Crystal record: Zn2PbTe3 (P3m1)

Zn2PbTe3 was modelled from Zn2GeS3 (P3m1) by replacing S by Se, then replacing Se by Te, then replacing Ge by Pb.

Method
rev-vdW-DF2: plane-wave DFT (VASP), gave the structure
HSE06@PBE: hybrid DFT (GPAW), at the rev-vdW-DF2 geometry
r2SCAN: meta-GGA DFT (GPAW), at the rev-vdW-DF2 geometry

Computing times, on virtual CPUs of a shared server
Method | k-points | One run
rev-vdW-DF2 (VASP) | 6×6×2 | not given
r2SCAN (GPAW) | 6×6×2 | 13 min on 2 CPUs
HSE06@PBE (GPAW) | 4×4×1 | 2.1 min on 2 CPUs
One run is the wall time to compute the 6-atom cell from scratch, at fixed geometry with those k-points, plus any analysis of its bands, orbitals and charges, which differs between methods.

A machine-learned potential finds that this structure, once disturbed, distorts and gains at least 43 meV per atom. The HSE06@PBE k-mesh misses a band edge, which was reached by a step of 0.17 eV along the rev-vdW-DF2 bands. Spin-orbit coupling is left out of the properties listed below, though the crystal holds Pb and Te. In rev-vdW-DF2, the valence edge lies off the points of symmetry and was only roughly located, which at times puts the hole mass 10% or more off.

Structure
data_Zn2PbTe3
_symmetry_space_group_name_H-M 'P3m1'
_symmetry_Int_Tables_number 156
_cell_length_a 4.388
_cell_length_b 4.388
_cell_length_c 12.209
_cell_angle_alpha 90
_cell_angle_beta 90
_cell_angle_gamma 120
loop_
_atom_site_label
_atom_site_fract_x
_atom_site_fract_y
_atom_site_fract_z
Te1 0 0 0.2894
Te2 0.6667 0.3333 0.5812
Te3 0.3333 0.6667 0.8686
Zn1 0.6667 0.3333 0.3585
Zn2 0.3333 0.6667 0.645
Pb1 0 0 0.0074

Zn has 4 Te at 2.65 to 2.73 Å.

Properties
Property | rev-vdW-DF2 | HSE06@PBE | r2SCAN
Band gap (eV) | 0.69 | 1.36 | 0.94
Formation energy (eV/atom) | −0.288 | n/a | n/a
Volume per atom (Å³) | 33.94 | n/a | n/a
Harmonic-mean hole mass (m_e) | 0.42 | n/a | 0.42

In rev-vdW-DF2 the gap is indirect; the valence edge is mainly Te p; the conduction edge is mainly Pb p and Te p. LDA in the program GPAW disagrees on the volume per atom, giving 31.43 Å³.